Relaxed structures: Sr2MnWO6

In Sr2MnWO6, every Sr atom was replaced by Ba or Pb. Each began in the structure of Sr2MnWO6, and the atoms and the lattice relaxed within its symmetry.

Sr2MnWO6 (P21/c), spin-polarized, not the ground state, relaxed in PBEsol:
{"group": "P2_1/c", "cell": {"a": 5.624, "b": 5.646, "c": 9.717, "beta": 125.28}, "sites": [["Mn", "2a", 0, 0, 0], ["O", "4e", 0.1968, 0.5137, 0.7616], ["O", "4e", 0.2635, 0.2061, 0.5329], ["O", "4e", 0.3314, 0.729, 0.535], ["Sr", "4e", 0.2544, 0.5295, 0.2493], ["W", "2d", 0.5, 0, 0.5]]}

Sr2MnWO6 (P21/c), spin-polarized, not the ground state, relaxed in LC-ωPBE:
{"group": "P2_1/c", "cell": {"a": 5.665, "b": 5.672, "c": 9.795, "beta": 125.24}, "sites": [["Mn", "2a", 0, 0, 0], ["O", "4e", 0.206, 0.5117, 0.7661], ["O", "4e", 0.2671, 0.2043, 0.5304], ["O", "4e", 0.3304, 0.7349, 0.5323], ["Sr", "4e", 0.2537, 0.5252, 0.2496], ["W", "2d", 0.5, 0, 0.5]]}

Ba2MnWO6 (I4/mmm), spin-polarized, not the ground state, relaxed in PBEsol:
{"group": "I4/mmm", "cell": {"a": 5.752, "c": 8.139}, "sites": [["Ba", "4d", 0, 0.5, 0.25], ["Mn", "2a", 0, 0, 0], ["O", "4e", 0, 0, 0.263], ["O", "8h", 0.2372, 0.2372, 0.5], ["W", "2b", 0, 0, 0.5]]}

Ba2MnWO6 (started in I4/mmm), spin-polarized, not the ground state, relaxed in r2SCAN:
{"group": "Fm-3m", "cell": {"a": 8.206}, "sites": [["Ba", "8c", 0.25, 0.25, 0.25], ["Mn", "4a", 0, 0, 0], ["O", "24e", 0, 0, 0.265], ["W", "4b", 0, 0, 0.5]]}

Ba2MnWO6 (started in I4/mmm), spin-polarized, not the ground state, relaxed in HSE06:
{"group": "Fm-3m", "cell": {"a": 8.203}, "sites": [["Ba", "8c", 0.25, 0.25, 0.25], ["Mn", "4a", 0, 0, 0], ["O", "24e", 0, 0, 0.2662], ["W", "4b", 0, 0, 0.5]]}

Pb2MnWO6 (P21/c), spin-polarized, not the ground state, relaxed in r2SCAN:
{"group": "P2_1/c", "cell": {"a": 5.751, "b": 5.696, "c": 9.857, "beta": 125.41}, "sites": [["Mn", "2a", 0, 0, 0], ["O", "4e", 0.1991, 0.5079, 0.7654], ["O", "4e", 0.2801, 0.2133, 0.5365], ["O", "4e", 0.3285, 0.7373, 0.5359], ["Pb", "4e", 0.2585, 0.5166, 0.2511], ["W", "2d", 0.5, 0, 0.5]]}

Pb2MnWO6 (P21/c), spin-polarized, not the ground state, relaxed in HSE06:
{"group": "P2_1/c", "cell": {"a": 5.75, "b": 5.708, "c": 9.859, "beta": 125.33}, "sites": [["Mn", "2a", 0, 0, 0], ["O", "4e", 0.2006, 0.5097, 0.7672], ["O", "4e", 0.2811, 0.2114, 0.5364], ["O", "4e", 0.3312, 0.7387, 0.5368], ["Pb", "4e", 0.2596, 0.5189, 0.2514], ["W", "2d", 0.5, 0, 0.5]]}

Ba2MnWO6 (C2/m), held on the lattice of Sr2MnWO6, spin-polarized, relaxed in PBEsol:
{"group": "C2/m", "cell": {"a": 9.716, "b": 5.645, "c": 5.624, "beta": 125.28}, "sites": [["Ba", "4i", 0.2498, 0, 0.7499], ["Mn", "2a", 0, 0, 0], ["O", "4i", 0.2434, 0.5, 0.7433], ["O", "8j", 0.0001, 0.2582, 0.2578], ["W", "2d", 0, 0.5, 0.5]]}

Ba2MnWO6 (C2/m), held on the lattice of Sr2MnWO6, spin-polarized, relaxed in HSE06:
{"group": "C2/m", "cell": {"a": 9.802, "b": 5.692, "c": 5.666, "beta": 125.22}, "sites": [["Ba", "4i", 0.2498, 0, 0.7499], ["Mn", "2a", 0, 0, 0], ["O", "4i", 0.2369, 0.5, 0.7366], ["O", "8j", 0, 0.2638, 0.2632], ["W", "2d", 0, 0.5, 0.5]]}
